In4Ga4N7As (Pm)

The starting structure is that of GaN (P6_3mc), with 1/8 of the N replaced by As and 1/2 of the Ga replaced by In in one ordered arrangement.

How was it computed?
Structure relaxed by r2SCAN in our DFT code. Relaxed separately: PBEsol (our DFT code) and the machine-learned potential PET-OMAD-S.

Computing times, on virtual CPUs of a shared AMD EPYC server
Method | k-points | One run
r2SCAN (our DFT code) | 5×9×3 | 3 min on 1 CPU
r2SCAN (VASP) | 5×9×3 | not given
PBEsol (our DFT code) | 5×9×3 | 1.7 min on 1 CPU
SCAN (VASP) | 5×9×3 | not given
HSE06 (our DFT code) | 5×9×3 | 1.7 min on 6 CPUs
PET-OMAD-S | n/a | under 1 s on 1 CPU
One run is the wall time to compute the 16-atom cell from scratch, at fixed geometry with those k-points, plus any analysis of its bands, orbitals and charges, which differs between methods.

The hardness isn't simulated, but is estimated as 0.151 times the shear modulus, by Teter's empirical rule. In tests on known covalent crystals, that was typically within 20% of the measured hardness, and at times 50% off. It leaves out the hardening of real samples by alloying, dopants and other defects. The density of states is a broadened average over interpolated bands, and can be 20% or more from the value at the Fermi level itself.

Where are the atoms?
The crystal is monoclinic (Pm). Its primitive cell in POSCAR format:
In4Ga4N7As
1.0
6.0164 0 0.018
0 3.3975 0
0.034 0 11.4423
N Ga As In
7 4 1 4
Direct
0.8469 0.5 0.4185
0.1453 0.5 0.1825
0.8531 0.5 0.9578
0.1674 0.5 0.6714
0.3314 0 0.4403
0.68 0 0.2035
0.3063 0 0.9547
0.8415 0.5 0.2463
0.1714 0.5 0.4984
0.1591 0.5 0.0129
0.6765 0 0.4554
0.6662 0 0.6619
0.8709 0.5 0.7734
0.322 0 0.2511
0.3039 0 0.7592
0.6582 0 0.0127

What is known of its stability?
At 0 K, PBEsol finds no imaginary vibration at the zone centre.

What does the calculation predict?
Formation energy (eV/atom): r2SCAN gives −0.155, PBEsol gives −0.087, PET-OMAD-S gives −0.116
Bulk modulus (GPa): PBEsol gives 131, PET-OMAD-S gives 126
Vickers hardness estimate (GPa): PBEsol gives 8.1, PET-OMAD-S gives 8.1
Density of states within 0.4 eV of E_F (states/eV per atom): r2SCAN gives 0.05, PBEsol gives 0.06

The tight-binding model GFN1-xTB disagrees on the Vickers hardness estimate, giving 4.3 GPa.